Computed properties of K2LiYI6 (R3)

K2LiYI6 was built from K2NaYI6 (R3) by replacing Na by Li.

r2SCAN: meta-GGA DFT (our DFT code), gave the structure
G0W0@r2SCAN: many-body GW (VASP), at the r2SCAN geometry
PBEsol: plane-wave DFT (our DFT code), relaxed for itself

Computing times, on virtual CPUs of a shared Intel Xeon server
Method | k-points | One run
r2SCAN (our DFT code) | 4×4×4 | 3.1 min on 1 CPU
PBEsol (our DFT code) | 4×4×4 | 2 min on 1 CPU
HSE06 (our DFT code) | 2×2×2 | 3 min on 1 CPU
DD-RSH-CAM (our DFT code) | 2×2×2 | 4.3 min on 1 CPU
G0W0@r2SCAN (VASP) | 2×2×2 | not given
evGW0@PBEsol (VASP) | 2×2×2 | not given
One run is the wall time to compute the 10-atom cell from scratch, at fixed geometry with those k-points, plus any analysis of its bands, orbitals and charges, which differs between methods. One run of DD-RSH-CAM (our DFT code) leaves out the run for its permittivity.

The G0W0@r2SCAN gap is rough, as its basis and k-mesh aren't fully converged. Spin-orbit coupling is left out of the properties listed below, though the crystal holds I. The formation energy's elemental references include the I2 molecule.

The crystal is trigonal (R3). Its primitive cell in POSCAR format:
K2LiYI6
1.0
4.1583 2.4008 6.8849
-4.1583 2.4008 6.8849
0 -4.8016 6.8849
Li K Y I
1 2 1 6
Direct
0.788 0.788 0.788
0.0072 0.0072 0.0072
0.5131 0.5131 0.5131
0.2932 0.2932 0.2932
0.9589 0.13 0.5454
0.13 0.5454 0.9589
0.5454 0.9589 0.13
0.4547 0.0523 0.6318
0.0523 0.6318 0.4547
0.6318 0.4547 0.0523

Band gap (eV): r2SCAN gives 3.78, G0W0@r2SCAN gives 5.65, PBEsol gives 3.25
Formation energy (eV/atom): r2SCAN gives −1.747, PBEsol gives −1.576
Volume per atom (Å³): r2SCAN gives 41.24, PBEsol gives 39.11
Mean static permittivity: r2SCAN gives 11.1

In r2SCAN the gap is direct; the valence edge is mainly I p; the conduction edge is mainly Y d. The self-consistent evGW0@PBEsol in the program VASP gives a band gap of 5.72 eV.

At 0 K, r2SCAN finds no imaginary vibration at the zone centre, though PBEsol finds a vibration that is very soft or unstable.